Relaxed structures: CdHgSe2

One point defect at a time was put into CdHgSe2: Se vacancy (site 4 of 6); Se vacancy (site 6 of 6); O interstitial. The perfect cell has 24 atoms. Its lattice was held, and the atoms relaxed.

CdHgSe2 (P1), relaxed in PBEsol:
24
Lattice="-2.4891 -4.3252 7.0523 2.4891 -4.3252 -7.0523 11.2049 -2.1626 0.0015" pbc="T T T"
Se 6.229 -6.488 -4.403
Se 2.47 -4.325 -4.416
Cd 1.251 -6.488 -3.524
Hg 8.729 -6.488 -3.519
Hg 4.97 -4.326 -3.527
Cd 1.251 -2.162 -3.524
Se 4.991 -8.651 -0.876
Se 1.224 -6.488 -0.888
Se 8.713 -6.487 -0.864
Se 4.991 -4.325 -0.876
Se 1.224 -2.163 -0.888
Se 8.713 -2.162 -0.864
Cd 7.476 -8.65 -0.003
Hg 3.727 -6.488 -0.001
Cd 0.001 -4.326 -0.001
Cd 7.476 -4.325 -0.003
Hg 3.727 -2.163 -0.001
Cd 0.001 0 -0.001
Se 7.487 -8.65 2.634
Se 3.74 -6.488 2.649
Se -0.019 -4.325 2.637
Se 7.487 -4.325 2.634
Hg 6.24 -6.488 3.534
Hg 2.481 -4.326 3.526

A neutral Se vacancy (site 4 of 6) in CdHgSe2 (P1), 24-atom cell, relaxed in PBEsol:
23
Lattice="-2.4891 -4.3252 7.0523 2.4891 -4.3252 -7.0523 11.2049 -2.1626 0.0015" pbc="T T T"
Cd 13.634 -6.483 -6.973
Se 2.795 -4.329 -4.364
Se 6.113 -6.304 -4.278
Hg 8.671 -6.529 -3.765
Cd 1.334 -6.375 -3.693
Cd 1.352 -2.282 -3.66
Hg 5.299 -4.321 -1.977
Se 4.984 -8.653 -1.039
Se 1.166 -6.499 -1.005
Se 8.71 -6.547 -1.038
Se 1.158 -2.158 -0.981
Cd 7.584 -4.329 -0.219
Cd 7.435 -8.643 -0.021
Cd 11.17 -6.499 -0.037
Hg 3.431 -6.935 0.221
Hg 3.424 -1.707 0.225
Se 7.53 -4.315 2.426
Se 7.534 -8.657 2.595
Se -0.027 -4.33 2.582
Se 3.662 -6.663 2.77
Hg 2.576 -4.331 3.162
Hg 6.228 -6.44 3.328
Se 6.235 -6.426 6.053

A neutral Se vacancy (site 6 of 6) in CdHgSe2 (P1), 24-atom cell, relaxed in PBEsol:
23
Lattice="-2.4891 -4.3252 7.0523 2.4891 -4.3252 -7.0523 11.2049 -2.1626 0.0015" pbc="T T T"
Se 6.239 -6.463 -4.722
Se 2.648 -4.384 -4.306
Se 10.076 -4.334 -4.34
Hg 8.665 -6.517 -3.668
Cd 1.239 -6.495 -3.509
Hg 5.309 -4.58 -3.233
Se 1.412 -6.461 -0.854
Se 8.632 -6.502 -0.928
Se 4.932 -8.797 -0.794
Se 4.894 -4.035 -0.757
Se 8.829 -2.199 -0.825
Hg 2.268 -1.776 -0.75
Cd 7.448 -8.713 0.033
Hg 4.207 -6.423 0.013
Cd 7.418 -4.304 0.007
Cd 0.06 -8.471 0.138
Cd 10.929 -6.939 0.184
Se 7.502 -4.368 2.648
Se 3.722 -6.529 2.67
Se 0.148 -4.277 2.697
Cd -1.076 -6.489 3.386
Hg 6.174 -6.516 3.538
Hg 2.884 -4.186 3.698

A neutral O interstitial in CdHgSe2 (P1), 24-atom cell, relaxed in PBEsol:
25
Lattice="-2.4891 -4.3252 7.0523 2.4891 -4.3252 -7.0523 11.2049 -2.1626 0.0015" pbc="T T T"
Se 2.904 -4.961 -4.585
Se 6.282 -6.408 -4.291
Se 9.905 -4.291 -4.349
O 1.475 -4.339 -3.669
Hg 8.802 -6.525 -3.473
Hg 5.101 -4.091 -3.459
Cd 12.339 -4.392 -3.372
Cd 12.268 -8.782 -3.256
Se 5.044 -8.666 -0.839
Se 8.78 -6.478 -0.813
Se 5.069 -4.281 -0.826
Se 1.307 -2.19 -0.764
Se 8.781 -2.113 -0.754
Se 1.324 -6.417 -0.697
Cd 0.102 -8.607 -0.047
Cd 7.557 -4.31 0.021
Cd 7.509 -8.597 0.075
Hg 3.895 -6.498 0.056
Hg 3.81 -2.164 0.139
Cd 0.019 -4.277 0.162
Se 3.767 -6.287 2.695
Se 7.461 -4.366 2.655
Se -0.114 -4.429 2.795
Hg 2.38 -4.138 3.557
Hg 6.199 -6.474 3.662
